Computed properties of BaSrCaMgCd2Sb2As2 (Cm)

This crystal was modelled from BaCaCdPAs (Cmc21) by replacing 50% of the Ca by Mg in an ordered pattern, then replacing P by Sb, then making a 1 + 1 superlattice of Ba and Sr (001) planes (on the ordered crystal's own axes).

How was it computed?
The geometry is from HSE06 (VASP, 520 eV cutoff) under symmetry constraints. Values from r2SCAN (VASP) follow a separate relaxation.

Computing times, on virtual CPUs of a shared Intel Xeon server
Method | k-points | One run
HSE06 (VASP) | 3×2×3 | 5.5 min on 8 CPUs
r2SCAN (VASP) | 6×4×6 | 3.9 min on 4 CPUs
revTPSS (VASP) | 6×4×6 | 6.9 min on 4 CPUs
Hartree-Fock (VASP) | 3×2×3 | 3.7 min on 12 CPUs
One run is the wall time to compute the 10-atom cell from scratch, at fixed geometry with those k-points, plus any analysis of its bands, orbitals and charges, which differs between methods. Semilocal runs correct the energies, forces and stresses of HSE06 (VASP) for a coarse k-mesh, and a single run's time leaves them out.

Spin-orbit coupling is left out of the properties listed below, though the crystal holds Sb. The HSE06 k-mesh is coarse, which can put its gap about 0.1 eV off.

Where are the atoms?
data_BaSrCaMgCd2Sb2As2
_symmetry_space_group_name_H-M 'Cm'
_symmetry_Int_Tables_number 8
_cell_length_a 18.248
_cell_length_b 4.478
_cell_length_c 7.07
_cell_angle_alpha 90
_cell_angle_beta 90.28
_cell_angle_gamma 90
loop_
_atom_site_label
_atom_site_fract_x
_atom_site_fract_y
_atom_site_fract_z
Sb1 0.1666 0 0.9718
Sb2 0.8248 0 0.4751
Mg1 0.0252 0 0.1612
Ca1 0.98 0 0.6735
As1 0.4499 0 0.9726
As2 0.5552 0 0.447
Cd1 0.4062 0 0.3457
Cd2 0.5953 0 0.8279
Sr1 0.1854 0 0.4641
Ba1 0.8116 0 0.979

What does the calculation predict?
Property | Method and value
Band gap (eV) | HSE06 gives 0.84, r2SCAN gives 0.64
Formation energy (eV/atom) | HSE06 gives −0.896, r2SCAN gives −0.945
Volume per atom (Å³) | HSE06 gives 28.89, r2SCAN gives 28.94

In HSE06 the gap is indirect; the valence edge is mainly Sb p. Hartree-Fock typically makes a semiconductor's gap 5.9 eV too wide. Hartree-Fock in the program VASP disagrees on the band gap, giving 5.57 eV. PBEsol in the program VASP disagrees on the band gap, giving 0.26 eV.

What is known of its stability?
At 0 K, the machine-learned potential MACE-MPA-0 finds no imaginary vibration in a supercell of 80 atoms.